Relaxed structures: Cd3Zn4S3Te4

In Cd3Zn4S3Te4, every Cd atom was replaced by Hg or Pb. Each began in the structure of Cd3Zn4S3Te4, and the atoms and the lattice relaxed within its symmetry.

Cd3Zn4S3Te4 (R3m), relaxed in PBEsol (VASP):
{"group": "R3m", "cell": {"a": 4.2, "c": 72.965}, "sites": [["Cd", "3a", 0, 0, 0.2156], ["Cd", "3a", 0, 0, 0.4937], ["Cd", "3a", 0, 0, 0.7817], ["S", "3a", 0, 0, 0.032], ["S", "3a", 0, 0, 0.3254], ["S", "3a", 0, 0, 0.4595], ["Te", "3a", 0, 0, 0.1778], ["Te", "3a", 0, 0, 0.6147], ["Te", "3a", 0, 0, 0.7434], ["Te", "3a", 0, 0, 0.8996], ["Zn", "3a", 0, 0, 0.0637], ["Zn", "3a", 0, 0, 0.3571], ["Zn", "3a", 0, 0, 0.6506], ["Zn", "3a", 0, 0, 0.9353]]}

Hg3Zn4S3Te4 (R3m), relaxed in PBEsol (VASP):
{"group": "R3m", "cell": {"a": 4.209, "c": 73.257}, "sites": [["Hg", "3a", 0, 0, 0.2189], ["Hg", "3a", 0, 0, 0.5064], ["Hg", "3a", 0, 0, 0.7845], ["S", "3a", 0, 0, 0.5404], ["S", "3a", 0, 0, 0.6746], ["S", "3a", 0, 0, 0.9681], ["Te", "3a", 0, 0, 0.1], ["Te", "3a", 0, 0, 0.257], ["Te", "3a", 0, 0, 0.3851], ["Te", "3a", 0, 0, 0.8218], ["Zn", "3a", 0, 0, 0.0644], ["Zn", "3a", 0, 0, 0.3492], ["Zn", "3a", 0, 0, 0.643], ["Zn", "3a", 0, 0, 0.9365]]}

Pb3Zn4S3Te4 (R3m), unstable to distortion according to a learned potential, relaxed in PBEsol (VASP):
{"group": "R3m", "cell": {"a": 4.087, "c": 85.554}, "sites": [["Pb", "3a", 0, 0, 0.2233], ["Pb", "3a", 0, 0, 0.4951], ["Pb", "3a", 0, 0, 0.7748], ["S", "3a", 0, 0, 0.0261], ["S", "3a", 0, 0, 0.325], ["S", "3a", 0, 0, 0.4577], ["Te", "3a", 0, 0, 0.1831], ["Te", "3a", 0, 0, 0.6204], ["Te", "3a", 0, 0, 0.7329], ["Te", "3a", 0, 0, 0.9114], ["Zn", "3a", 0, 0, 0.0535], ["Zn", "3a", 0, 0, 0.3527], ["Zn", "3a", 0, 0, 0.6516], ["Zn", "3a", 0, 0, 0.9424]]}

Pb3Zn4S3Te4 (R3m), held on the lattice of Cd3Zn4S3Te4, relaxed in r2SCAN (VASP):
{"group": "R3m", "cell": {"a": 4.237, "c": 73.467}, "sites": [["Pb", "3a", 0, 0, 0.226], ["Pb", "3a", 0, 0, 0.5078], ["Pb", "3a", 0, 0, 0.7782], ["S", "3a", 0, 0, 0.5448], ["S", "3a", 0, 0, 0.6754], ["S", "3a", 0, 0, 0.9741], ["Te", "3a", 0, 0, 0.0895], ["Te", "3a", 0, 0, 0.2671], ["Te", "3a", 0, 0, 0.3802], ["Te", "3a", 0, 0, 0.8186], ["Zn", "3a", 0, 0, 0.0551], ["Zn", "3a", 0, 0, 0.3455], ["Zn", "3a", 0, 0, 0.6445], ["Zn", "3a", 0, 0, 0.9432]]}

Pb3Zn4S3Te4 (R3m), held on the lattice of Cd3Zn4S3Te4, relaxed in PBEsol (VASP):
{"group": "R3m", "cell": {"a": 4.2, "c": 72.966}, "sites": [["Pb", "3a", 0, 0, 0.2217], ["Pb", "3a", 0, 0, 0.4921], ["Pb", "3a", 0, 0, 0.7738], ["S", "3a", 0, 0, 0.0256], ["S", "3a", 0, 0, 0.3244], ["S", "3a", 0, 0, 0.4553], ["Te", "3a", 0, 0, 0.1815], ["Te", "3a", 0, 0, 0.6201], ["Te", "3a", 0, 0, 0.7329], ["Te", "3a", 0, 0, 0.9105], ["Zn", "3a", 0, 0, 0.0565], ["Zn", "3a", 0, 0, 0.3555], ["Zn", "3a", 0, 0, 0.655], ["Zn", "3a", 0, 0, 0.945]]}
